Relaxed structures: Ru9Ni

Biaxial strain was applied to Ru9Ni in the (0001) plane. Positive strain is tensile. The atoms and the rest of the lattice relaxed, so that the only stress is the imposed one.

Ru9Ni (P-6m2), relaxed in PBEsol (VASP):
{"group": "P-6m2", "cell": {"a": 2.683, "c": 20.991}, "sites": [["Ni", "1e", "2/3", "1/3", 0], ["Ru", "1d", "1/3", "2/3", 0.5], ["Ru", "2h", "1/3", "2/3", 0.0966], ["Ru", "2h", "1/3", "2/3", 0.2973], ["Ru", "2i", "2/3", "1/3", 0.1959], ["Ru", "2i", "2/3", "1/3", 0.399]]}

Ru9Ni (P-6m2), -1.2% biaxial strain in the (0001) plane, relaxed in r2SCAN (VASP):
{"group": "P-6m2", "cell": {"a": 2.667, "c": 21.228}, "sites": [["Ni", "1e", "2/3", "1/3", 0], ["Ru", "1d", "1/3", "2/3", 0.5], ["Ru", "2h", "1/3", "2/3", 0.0966], ["Ru", "2h", "1/3", "2/3", 0.2974], ["Ru", "2i", "2/3", "1/3", 0.196], ["Ru", "2i", "2/3", "1/3", 0.3991]]}

Ru9Ni (P-6m2), -1.2% biaxial strain in the (0001) plane, relaxed in PBEsol (VASP):
{"group": "P-6m2", "cell": {"a": 2.651, "c": 21.132}, "sites": [["Ni", "1e", "2/3", "1/3", 0], ["Ru", "1d", "1/3", "2/3", 0.5], ["Ru", "2h", "1/3", "2/3", 0.0968], ["Ru", "2h", "1/3", "2/3", 0.2975], ["Ru", "2i", "2/3", "1/3", 0.1962], ["Ru", "2i", "2/3", "1/3", 0.3991]]}

Ru9Ni (P-6m2), -2.4% biaxial strain in the (0001) plane, relaxed in r2SCAN (VASP):
{"group": "P-6m2", "cell": {"a": 2.635, "c": 21.376}, "sites": [["Ni", "1e", "2/3", "1/3", 0], ["Ru", "1d", "1/3", "2/3", 0.5], ["Ru", "2h", "1/3", "2/3", 0.0968], ["Ru", "2h", "1/3", "2/3", 0.2975], ["Ru", "2i", "2/3", "1/3", 0.1962], ["Ru", "2i", "2/3", "1/3", 0.3991]]}

Ru9Ni (P-6m2), -2.4% biaxial strain in the (0001) plane, relaxed in PBEsol (VASP):
{"group": "P-6m2", "cell": {"a": 2.618, "c": 21.28}, "sites": [["Ni", "1e", "2/3", "1/3", 0], ["Ru", "1d", "1/3", "2/3", 0.5], ["Ru", "2h", "1/3", "2/3", 0.097], ["Ru", "2h", "1/3", "2/3", 0.2976], ["Ru", "2i", "2/3", "1/3", 0.1964], ["Ru", "2i", "2/3", "1/3", 0.3992]]}

Ru9Ni (P-6m2), -3.6% biaxial strain in the (0001) plane, relaxed in r2SCAN (VASP):
{"group": "P-6m2", "cell": {"a": 2.602, "c": 21.536}, "sites": [["Ni", "1e", "2/3", "1/3", 0], ["Ru", "1d", "1/3", "2/3", 0.5], ["Ru", "2h", "1/3", "2/3", 0.0969], ["Ru", "2h", "1/3", "2/3", 0.2975], ["Ru", "2i", "2/3", "1/3", 0.1963], ["Ru", "2i", "2/3", "1/3", 0.3992]]}

Ru9Ni (P-6m2), -3.6% biaxial strain in the (0001) plane, relaxed in PBEsol (VASP):
{"group": "P-6m2", "cell": {"a": 2.586, "c": 21.439}, "sites": [["Ni", "1e", "2/3", "1/3", 0], ["Ru", "1d", "1/3", "2/3", 0.5], ["Ru", "2h", "1/3", "2/3", 0.0971], ["Ru", "2h", "1/3", "2/3", 0.2976], ["Ru", "2i", "2/3", "1/3", 0.1965], ["Ru", "2i", "2/3", "1/3", 0.3992]]}

Ru9Ni (P-6m2), -3.6% biaxial strain in the (0001) plane, other dimensions held, relaxed in r2SCAN (VASP):
{"group": "P-6m2", "cell": {"a": 2.602, "c": 21.084}, "sites": [["Ni", "1e", "2/3", "1/3", 0], ["Ru", "1d", "1/3", "2/3", 0.5], ["Ru", "2h", "1/3", "2/3", 0.096], ["Ru", "2h", "1/3", "2/3", 0.2972], ["Ru", "2i", "2/3", "1/3", 0.1958], ["Ru", "2i", "2/3", "1/3", 0.399]]}

Ru9Ni (P-6m2), -3.6% biaxial strain in the (0001) plane, other dimensions held, relaxed in PBEsol (VASP):
{"group": "P-6m2", "cell": {"a": 2.586, "c": 20.991}, "sites": [["Ni", "1e", "2/3", "1/3", 0], ["Ru", "1d", "1/3", "2/3", 0.5], ["Ru", "2h", "1/3", "2/3", 0.0962], ["Ru", "2h", "1/3", "2/3", 0.2973], ["Ru", "2i", "2/3", "1/3", 0.196], ["Ru", "2i", "2/3", "1/3", 0.399]]}
